Relaxed structures: NbS2

In NbS2 at 8 GPa, every S atom was replaced by O, Se or Te. Each began in the structure of NbS2, and the atoms and the lattice relaxed at 8 GPa within its symmetry.

NbO2 (R3m), at 8 GPa, relaxed in PBE+D3(BJ) (VASP):
{"group": "R3m", "cell": {"a": 2.937, "c": 13.432}, "sites": [["Nb", "3a", 0, 0, 0.9992], ["O", "3a", 0, 0, 0.579], ["O", "3a", 0, 0, 0.7531]]}

NbSe2 (R3m), at 8 GPa, relaxed in PBE+D3(BJ) (VASP):
{"group": "R3m", "cell": {"a": 3.322, "c": 17.674}, "sites": [["Nb", "3a", 0, 0, 0.9996], ["Se", "3a", 0, 0, 0.5701], ["Se", "3a", 0, 0, 0.7616]]}

NbTe2 (R3m), at 8 GPa, relaxed in PBE+D3(BJ) (VASP):
{"group": "R3m", "cell": {"a": 3.495, "c": 19.158}, "sites": [["Nb", "3a", 0, 0, 0.9994], ["Te", "3a", 0, 0, 0.5693], ["Te", "3a", 0, 0, 0.7626]]}
